Y5ZrZn6 (Immm)

This crystal was derived from Y5HfZn6 (Immm) by replacing Hf by Zr.

Method
Structure relaxed by r2SCAN in a DFT program. Also run on that structure: the hybrid HSE06. Relaxed separately: PBEsol and the machine-learned potential PET-MAD-S 1.6.

Computing times, on virtual CPUs of a shared Intel Xeon server
Method | k-points | One run
r2SCAN | 7×7×7 | 3.7 min on 1 CPU
PBEsol | 7×7×7 | 2 min on 1 CPU
r2SCAN+D3(BJ) | 7×7×7 | 2 min on 1 CPU
HSE06 | 7×7×7 | 59 s on 16 CPUs
PET-MAD-S 1.6 | n/a | under 1 s on 1 CPU
One run is the wall time to compute the 12-atom cell from scratch, at fixed geometry with those k-points, plus any analysis of its bands, orbitals and charges, which differs between methods.

HSE06 tends to make a metal's bands too wide and its moments too large, so a GGA is often nearer to measurement. The density of states is a broadened average over interpolated bands, and can be 20% or more from the value at the Fermi level itself.

Structure
Orthorhombic, Immm (No. 71), with a = 4.985 Å, b = 6.995 Å, c = 14.986 Å
Zn 4h (0, 0.220, 1/2), 8l (0, 0.267, 0.1595)
Y 2a (0, 0, 0), 4i (0, 0, 0.3249), 4j (1/2, 0, 0.1617)
Zr 2d (0, 1/2, 0)

Properties
Property | Method and value
Formation energy (eV/atom) | r2SCAN gives −0.362, PBEsol gives −0.324, PET-MAD-S 1.6 gives −0.368
Volume per atom (Å³) | r2SCAN gives 21.77, PBEsol gives 21.01, PET-MAD-S 1.6 gives 21.90
Bulk modulus (GPa) | PET-MAD-S 1.6 gives 66
Density of states within 0.4 eV of E_F (states/eV per atom) | r2SCAN gives 0.77, HSE06 gives 0.64, PBEsol gives 0.88

It has no band gap in r2SCAN. It has none in HSE06 either.

Stability
At 0 K, PET-MAD-S 1.6 finds no imaginary vibration in a supercell of 24 atoms.